Relaxed structures from a DFT study of B on Al's site in Y3Al5O12 (Ia-3d)

They can include metastable forms and reference structures, such as a clean host or a free molecule. Learned potentials proposed many of the starting structures, and made any amorphous part.

A periodic cell (Al19BO48Y12, charge +4), relaxed in DD-RSH-CAM:
80
Lattice="6.0052 6.0052 -6.0052 6.0052 6.0052 6.0052 6.0052 -6.0052 -6.0052" pbc="T T T"
O 11.682 0.617 -10.182
Al 9.053 -2.943 -9.048
Al 10.514 0.007 -9.013
Al 9.033 2.988 -8.96
O 13.311 2.415 -8.631
O 9.348 1.175 -8.373
Al 12.016 2.998 -7.497
O 8.464 3.356 -7.116
O 7.781 -0.38 -6.601
O 6.591 -4.195 -6.427
O 11.383 1.791 -6.355
O 12.545 4.243 -6.332
Al 8.986 4.686 -6.163
Y 8.967 1.425 -6.068
Al 5.996 -5.961 -5.99
Al 9.007 -1.518 -5.98
Y 15.035 4.528 -5.963
Al 5.98 -0.073 -5.947
O 6.552 1.775 -5.709
O 10.198 -0.366 -5.4
O 7.827 5.757 -5.418
O 13.696 6.337 -5.374
O 8.487 -2.728 -4.767
O 14.459 2.643 -4.822
O 9.864 4.008 -4.684
Y 5.995 -3.047 -4.499
Y 12.23 2.776 -4.518
Al 6.061 3.015 -4.519
O 10.828 4.972 -4.383
O 6.41 -0.58 -4.223
O 12.388 0.569 -4.208
O 10.272 6.115 -3.812
O 8.692 1.336 -3.681
O 15.361 4.842 -3.629
O 4.833 2.476 -3.379
O 7.336 3.63 -3.381
O 13.171 8.377 -3.282
Y 4.515 0.054 -3.091
Al 7.533 0.115 -3.092
Y 10.537 0.066 -2.982
Y 7.462 5.972 -2.96
Y 13.544 6.033 -2.96
Al 8.948 -2.73 -2.941
Al 8.994 2.946 -2.803
O 10.786 2.467 -2.682
O 13.175 3.691 -2.693
O 4.818 -2.451 -2.641
O 2.612 1.276 -2.482
O 8.642 -1.06 -2.407
B 10.432 5.723 -2.415
O 9.454 4.868 -2.082
O 6.409 0.698 -1.901
O 5.661 5.4 -1.814
O 11.471 6.274 -1.81
Y 5.988 3.044 -1.49
Al 11.993 3.058 -1.508
Y 11.989 9.113 -1.488
O 3.58 3.428 -1.255
O 9.591 8.647 -1.265
O 8.396 2.633 -1.138
O 4.214 -0.258 -0.779
O 7.761 6.375 -0.579
O 10.192 0.386 -0.541
Al 6.041 0.074 -0.273
O 11.413 4.168 -0.282
Y 2.936 1.565 -0.228
Al 5.981 5.972 0.004
Al 9.016 7.497 -0.04
Al 8.959 1.483 0.075
Y 8.924 4.482 0.182
O 5.417 1.753 0.333
O 6.561 4.194 0.41
O 11.459 10.258 0.389
O 10.195 6.354 0.601
O 9.542 2.592 1.291
Al 5.969 2.946 1.525
O 8.651 4.779 2.491
O 4.741 3.552 2.648
Al 7.514 6 3.018
O 6.37 5.419 4.224

A periodic cell (Al19BO48Y12, charge +3, net moment 1 μB), relaxed in DD-RSH-CAM:
80
Lattice="6.0052 6.0052 -6.0052 6.0052 6.0052 6.0052 6.0052 -6.0052 -6.0052" pbc="T T T"
Al 12.011 0.024 -11.982
O 11.681 0.611 -10.182
Al 10.51 0.008 -9.01
Al 9.017 2.998 -8.971
O 13.315 2.417 -8.636
O 9.359 1.189 -8.378
Al 12.029 3.005 -7.502
O 8.436 3.391 -7.182
O 7.776 -0.371 -6.586
O 6.612 -4.215 -6.407
O 11.451 1.749 -6.411
O 12.517 4.247 -6.3
Al 9.008 -1.507 -5.987
Y 9.012 1.511 -6.001
Al 9.057 4.532 -5.981
Al 5.992 -0.064 -5.948
Y 15.014 4.522 -5.948
O 6.55 1.781 -5.696
O 10.214 -0.366 -5.414
O 13.703 6.357 -5.409
O 7.877 5.709 -5.338
O 8.503 -2.726 -4.761
O 14.427 2.63 -4.822
O 9.677 3.414 -4.762
Y 5.997 -3.053 -4.5
Y 12.069 2.795 -4.528
Al 6.034 3.007 -4.514
O 6.388 -0.616 -4.219
O 12.375 0.565 -4.214
O 10.996 5.739 -4.028
O 10.132 6.666 -3.777
O 8.659 1.233 -3.653
O 15.353 4.837 -3.623
O 4.804 2.455 -3.383
O 7.278 3.62 -3.372
O 13.162 8.365 -3.308
Y 4.495 0.011 -3.073
Al 7.508 0.061 -3.07
Al 15.028 3.041 -3.052
Y 10.521 0.049 -2.967
Al 9.034 2.943 -3.02
Y 7.458 5.945 -2.954
Al 8.96 -2.745 -2.931
Y 13.565 6.039 -2.922
O 13.134 3.694 -2.715
O 4.822 -2.441 -2.647
O 10.808 2.384 -2.648
O 2.617 1.243 -2.466
B 10.53 5.734 -2.487
O 8.62 -1.098 -2.368
O 9.511 4.898 -2.266
O 6.373 0.663 -1.898
O 5.652 5.378 -1.821
O 11.504 6.314 -1.784
Y 6.004 3.035 -1.516
Al 11.996 3.024 -1.507
Y 12.033 9.122 -1.483
O 3.541 3.414 -1.262
O 9.592 8.644 -1.254
O 8.441 2.654 -1.224
O 4.228 -0.324 -0.65
O 7.796 6.339 -0.61
O 10.2 0.369 -0.542
O 11.405 4.156 -0.301
Al 6.033 0.079 -0.25
Y 2.946 1.52 -0.218
Al 8.965 1.498 0.016
Al 5.993 5.963 -0.006
Al 9.012 7.491 -0.033
Y 8.97 4.472 0.103
O 5.423 1.785 0.308
O 6.581 4.194 0.386
O 11.454 10.257 0.393
O 10.203 6.35 0.606
O 9.542 2.595 1.26
Al 5.978 2.97 1.507
O 8.64 4.776 2.439
O 4.756 3.566 2.653
Al 7.507 5.988 3.005
O 6.376 5.424 4.233

A periodic cell (Al19BO48Y12, charge +2), relaxed in DD-RSH-CAM:
80
Lattice="6.0052 6.0052 -6.0052 6.0052 6.0052 6.0052 6.0052 -6.0052 -6.0052" pbc="T T T"
O 11.652 0.612 -10.205
Al 10.511 0 -9.009
Al 9.01 3.005 -8.992
O 13.26 2.416 -8.627
O 9.37 1.197 -8.397
Al 12.019 3.02 -7.488
O 8.426 3.386 -7.205
O 7.762 -0.381 -6.596
O 6.589 -4.202 -6.391
O 11.44 1.774 -6.384
O 12.547 4.245 -6.294
Al 9 -1.521 -5.988
Y 9.021 1.498 -6.039
Al 9.021 4.512 -5.978
Y 15.027 4.508 -5.968
Al 6.018 -0.067 -5.913
O 6.543 1.761 -5.718
O 10.207 -0.369 -5.423
O 7.802 5.664 -5.41
O 13.763 6.387 -5.418
O 8.472 -2.716 -4.764
O 14.431 2.619 -4.807
O 9.612 3.351 -4.793
Y 5.992 -3.038 -4.501
Y 12.035 2.908 -4.491
Al 6.015 2.987 -4.525
O 6.378 -0.62 -4.19
O 12.369 0.592 -4.208
O 11.469 5.496 -3.945
O 8.639 1.187 -3.628
O 15.375 4.809 -3.615
O 9.546 6.948 -3.494
O 4.808 2.422 -3.373
O 7.254 3.592 -3.385
O 13.218 8.413 -3.346
Al 8.997 2.908 -3.071
Y 4.5 0.001 -3.011
Al 7.508 0.004 -3.01
Y 10.514 0.003 -3.001
Y 7.453 6.003 -3
B 10.509 5.997 -2.987
Y 13.569 6.009 -2.998
Al 8.99 -2.893 -2.933
O 13.218 3.599 -2.662
O 4.808 -2.42 -2.635
O 10.781 2.434 -2.647
O 9.53 5.058 -2.5
O 8.636 -1.177 -2.382
O 2.644 1.204 -2.412
O 11.491 6.491 -2.056
O 6.377 0.624 -1.827
O 5.645 5.392 -1.807
Y 5.993 3.038 -1.507
Al 11.998 3.031 -1.51
Y 12.028 9.091 -1.517
O 8.47 2.713 -1.243
O 3.574 3.38 -1.229
O 9.604 8.666 -1.214
O 4.236 -0.357 -0.566
O 10.206 0.369 -0.581
O 7.799 6.348 -0.595
O 11.411 4.213 -0.345
Al 6.023 0.069 -0.112
Y 2.98 1.486 -0.095
Al 12.01 0.016 -0.001
Al 8.999 1.521 -0.017
Al 6.004 5.987 0
Al 9.02 7.499 -0.03
Y 8.989 4.519 0.084
O 5.406 1.787 0.345
O 6.587 4.2 0.382
O 11.44 10.236 0.376
O 10.239 6.364 0.566
O 9.579 2.625 1.227
Al 5.993 2.974 1.508
O 8.65 4.801 2.408
O 4.771 3.566 2.644
Al 7.507 6.003 3.002
Al 9.01 9.008 2.984
O 6.363 5.411 4.206
